Relaxed structures: VCoSi

Biaxial strain was applied to VCoSi in the (001) plane. Positive strain is tensile. The atoms and the rest of the lattice relaxed, so that the only stress is the imposed one.

VCoSi (Pnma), -1% biaxial strain in the (001) plane, relaxed in PBE (VASP):
{"group": "Pnma", "cell": {"a": 5.897, "b": 3.516, "c": 6.878}, "sites": [["Co", "4c", 0.1443, 0.25, 0.5617], ["Si", "4c", 0.233, 0.75, 0.3753], ["V", "4c", 0.0269, 0.25, 0.1768]]}

VCoSi (Pnma), -0.5% biaxial strain in the (001) plane, relaxed in PBE (VASP):
{"group": "Pnma", "cell": {"a": 5.927, "b": 3.534, "c": 6.852}, "sites": [["Co", "4c", 0.1436, 0.25, 0.5613], ["Si", "4c", 0.233, 0.75, 0.3757], ["V", "4c", 0.0259, 0.25, 0.1774]]}

VCoSi (Pnma), +0.5% biaxial strain in the (001) plane, relaxed in PBE (VASP):
{"group": "Pnma", "cell": {"a": 5.987, "b": 3.57, "c": 6.8}, "sites": [["Co", "4c", 0.1422, 0.25, 0.5608], ["Si", "4c", 0.233, 0.75, 0.3766], ["V", "4c", 0.024, 0.25, 0.1785]]}

VCoSi (Pnma), +1% biaxial strain in the (001) plane, relaxed in PBE (VASP):
{"group": "Pnma", "cell": {"a": 6.017, "b": 3.587, "c": 6.775}, "sites": [["Co", "4c", 0.1415, 0.25, 0.5605], ["Si", "4c", 0.2329, 0.75, 0.3772], ["V", "4c", 0.0231, 0.25, 0.1791]]}

VCoSi (Pnma), +1% biaxial strain in the (001) plane, other dimensions held, relaxed in PBE (VASP):
{"group": "Pnma", "cell": {"a": 6.017, "b": 3.587, "c": 6.826}, "sites": [["Co", "4c", 0.142, 0.25, 0.5608], ["Si", "4c", 0.2328, 0.75, 0.3768], ["V", "4c", 0.0239, 0.25, 0.1787]]}
